Orthorhombic Ta2NbTiSi4 from first principles

This crystal was modelled from Ta2WTiSi4 (Pmm2; itself made from TiSi by substitution) by replacing W by Nb.

r2SCAN: meta-GGA DFT (VASP), gave the structure
PBEsol: plane-wave DFT (VASP), relaxed for itself
PET-OMAD-S: machine-learned potential, relaxed for itself

Computing times, on virtual CPUs of a shared Intel Xeon server
Method | k-points | One run
r2SCAN (VASP) | 13×5×7 | not given
r2SCAN (GPAW) | 13×5×7 | 2.5 min on 8 CPUs
PBEsol (VASP) | 13×5×7 | not given
LAK (VASP) | 13×5×7 | not given
PET-OMAD-S | n/a | under 1 s on 1 CPU
One run is the wall time to compute the 8-atom cell from scratch, at fixed geometry with those k-points, plus any analysis of its bands, orbitals and charges, which differs between methods.

The density of states is a broadened average over interpolated bands, and can be 20% or more from the value at the Fermi level itself. The k-mesh alone can make changes of about 3% in the density of states, so its trend here is hardly resolved.

{"space_group": "Pmm2 (No. 25)", "abc_angstrom": [3.393, 7.752, 4.737], "angles": [90, 90, 90], "sites": [["Si", "2g", 0, 0.2459, 0.5893], ["Si", "2h", 0.5, 0.2481, 0.1088], ["Ti", "1c", 0.5, 0, 0.5048], ["Ta", "1b", 0, 0.5, 0.9997], ["Ta", "1a", 0, 0, 0.0019], ["Nb", "1d", 0.5, 0.5, 0.5033]]}

Method | Formation energy (eV/atom) | Volume per atom (Å³) | Bulk modulus (GPa) | Density of states at E_F (states/eV per atom)
r2SCAN | −0.331 | 15.58 | n/a | 0.41
PBEsol | −0.419 | 15.35 | n/a | 0.44
PET-OMAD-S | −0.438 | 15.37 | 166 | n/a

It has no band gap in r2SCAN.

At 0 K, PET-OMAD-S finds it unstable, with imaginary vibration in a supercell of 64 atoms (down to 60i cm⁻¹).